Relaxed structures: AgC2N3

A uniaxial stress strained AgC2N3 along [001]. Positive strain is tensile. The atoms and the rest of the lattice relaxed, so that the only stress is the imposed one.

AgC2N3 (Pnma), -1% uniaxial strain along [001], relaxed in r2SCAN:
{"group": "Pnma", "cell": {"a": 16.119, "b": 3.552, "c": 6.146}, "sites": [["Ag", "4c", 0.0828, 0.25, 0.1111], ["C", "4c", 0.0889, 0.75, 0.6179], ["C", "4c", 0.2241, 0.75, 0.4955], ["N", "4c", 0.0322, 0.75, 0.7361], ["N", "4c", 0.1448, 0.75, 0.4693], ["N", "4c", 0.2036, 0.25, 0.9906]]}

AgC2N3 (Pnma), -1% uniaxial strain along [001], relaxed in PBEsol:
{"group": "Pnma", "cell": {"a": 15.777, "b": 3.595, "c": 6.462}, "sites": [["Ag", "4c", 0.074, 0.25, 0.1133], ["C", "4c", 0.0932, 0.75, 0.6128], ["C", "4c", 0.2323, 0.75, 0.4995], ["N", "4c", 0.0343, 0.75, 0.7236], ["N", "4c", 0.1515, 0.75, 0.4746], ["N", "4c", 0.1932, 0.25, 0.9981]]}

AgC2N3 (Pnma), -2% uniaxial strain along [001], relaxed in r2SCAN:
{"group": "Pnma", "cell": {"a": 16.096, "b": 3.577, "c": 6.084}, "sites": [["Ag", "4c", 0.0821, 0.25, 0.1068], ["C", "4c", 0.0891, 0.75, 0.615], ["C", "4c", 0.2242, 0.75, 0.49], ["N", "4c", 0.0325, 0.75, 0.7352], ["N", "4c", 0.1448, 0.75, 0.4642], ["N", "4c", 0.2033, 0.25, 0.9845]]}

AgC2N3 (Pnma), -3% uniaxial strain along [001], relaxed in r2SCAN:
{"group": "Pnma", "cell": {"a": 16.134, "b": 3.6, "c": 6.022}, "sites": [["Ag", "4c", 0.0829, 0.25, 0.1066], ["C", "4c", 0.0887, 0.75, 0.6154], ["C", "4c", 0.2237, 0.75, 0.4894], ["N", "4c", 0.0323, 0.75, 0.7366], ["N", "4c", 0.1445, 0.75, 0.4635], ["N", "4c", 0.204, 0.25, 0.9831]]}

AgC2N3 (Pnma), -3% uniaxial strain along [001], relaxed in PBEsol:
{"group": "Pnma", "cell": {"a": 15.816, "b": 3.639, "c": 6.331}, "sites": [["Ag", "4c", 0.0743, 0.25, 0.1104], ["C", "4c", 0.093, 0.75, 0.6117], ["C", "4c", 0.232, 0.75, 0.4964], ["N", "4c", 0.0341, 0.75, 0.7241], ["N", "4c", 0.1514, 0.75, 0.4711], ["N", "4c", 0.1937, 0.25, 0.9945]]}

AgC2N3 (Pnma), -3% uniaxial strain along [001], other dimensions held, relaxed in r2SCAN:
{"group": "Pnma", "cell": {"a": 16.093, "b": 3.533, "c": 6.022}, "sites": [["Ag", "4c", 0.0826, 0.25, 0.1056], ["C", "4c", 0.0889, 0.75, 0.6134], ["C", "4c", 0.224, 0.75, 0.4862], ["N", "4c", 0.0323, 0.75, 0.7348], ["N", "4c", 0.1445, 0.75, 0.4609], ["N", "4c", 0.2036, 0.25, 0.979]]}

AgC2N3 (Pnma), -3% uniaxial strain along [001], other dimensions held, relaxed in PBEsol:
{"group": "Pnma", "cell": {"a": 15.737, "b": 3.579, "c": 6.331}, "sites": [["Ag", "4c", 0.0754, 0.25, 0.1084], ["C", "4c", 0.0916, 0.75, 0.6087], ["C", "4c", 0.2307, 0.75, 0.4909], ["N", "4c", 0.0329, 0.75, 0.723], ["N", "4c", 0.1496, 0.75, 0.4664], ["N", "4c", 0.1947, 0.25, 0.988]]}
